Relaxed structures: MgAg2AsS4

One point defect at a time was put into MgAg2AsS4: Mg vacancy; As vacancy. The perfect cell has 32 atoms. Its lattice was held, and the atoms relaxed.

A neutral Mg vacancy in MgAg2AsS4 (I-4), 32-atom cell, relaxed in r2SCAN:
{"group": "I-4", "cell": {"a": 8.23, "c": 21.85}, "sites": [["Ag", "4e", 0, 0, 0.2517], ["Ag", "4f", 0, 0.5, 0.5104], ["Ag", "8g", 0.2242, 0.2474, 0.6209], ["As", "8g", 0.2461, 0.2485, 0.8767], ["Mg", "2a", 0, 0, 0], ["Mg", "2c", 0, 0.5, 0.25], ["Mg", "2d", 0, 0.5, 0.75], ["S", "8g", 0.0108, 0.2544, 0.8161], ["S", "8g", 0.0168, 0.752, 0.065], ["S", "8g", 0.0207, 0.2574, 0.3172], ["S", "8g", 0.0442, 0.7713, 0.5613]]}

A neutral Mg vacancy in MgAg2AsS4 (I-4), 32-atom cell, relaxed in PBEsol:
{"group": "I-4", "cell": {"a": 8.096, "c": 21.955}, "sites": [["Ag", "4e", 0, 0, 0.2521], ["Ag", "4f", 0, 0.5, 0.5114], ["Ag", "8g", 0.2274, 0.2517, 0.62], ["As", "8g", 0.2471, 0.2493, 0.8769], ["Mg", "2a", 0, 0, 0], ["Mg", "2c", 0, 0.5, 0.25], ["Mg", "2d", 0, 0.5, 0.75], ["S", "8g", 0.0075, 0.2504, 0.8158], ["S", "8g", 0.0127, 0.7461, 0.0642], ["S", "8g", 0.0145, 0.2537, 0.3178], ["S", "8g", 0.0375, 0.7718, 0.5608]]}

A neutral As vacancy in MgAg2AsS4 (I-4), 32-atom cell, relaxed in r2SCAN:
{"group": "I-4", "cell": {"a": 8.23, "c": 21.85}, "sites": [["Ag", "4e", 0, 0, 0.2102], ["Ag", "4f", 0, 0.5, 0.5164], ["Ag", "8g", 0.2247, 0.7715, 0.1308], ["As", "2a", 0, 0, 0], ["As", "2b", 0, 0, 0.5], ["As", "2c", 0, 0.5, 0.25], ["Mg", "8g", 0.2446, 0.7545, 0.8707], ["S", "8g", 0.0011, 0.2814, 0.3078], ["S", "8g", 0.0025, 0.7864, 0.5639], ["S", "8g", 0.0098, 0.2314, 0.0527], ["S", "8g", 0.0136, 0.7148, 0.81]]}

A neutral As vacancy in MgAg2AsS4 (I-4), 32-atom cell, relaxed in PBEsol:
{"group": "I-4", "cell": {"a": 8.096, "c": 21.955}, "sites": [["Ag", "4e", 0, 0, 0.2119], ["Ag", "4f", 0, 0.5, 0.5142], ["Ag", "8g", 0.2168, 0.7735, 0.1306], ["As", "2a", 0, 0, 0], ["As", "2b", 0, 0, 0.5], ["As", "2c", 0, 0.5, 0.25], ["Mg", "8g", 0.2407, 0.7496, 0.8699], ["S", "8g", 0.0052, 0.2752, 0.3071], ["S", "8g", 0.0069, 0.7112, 0.8068], ["S", "8g", 0.0104, 0.238, 0.0539], ["S", "8g", 0.0123, 0.7797, 0.5653]]}
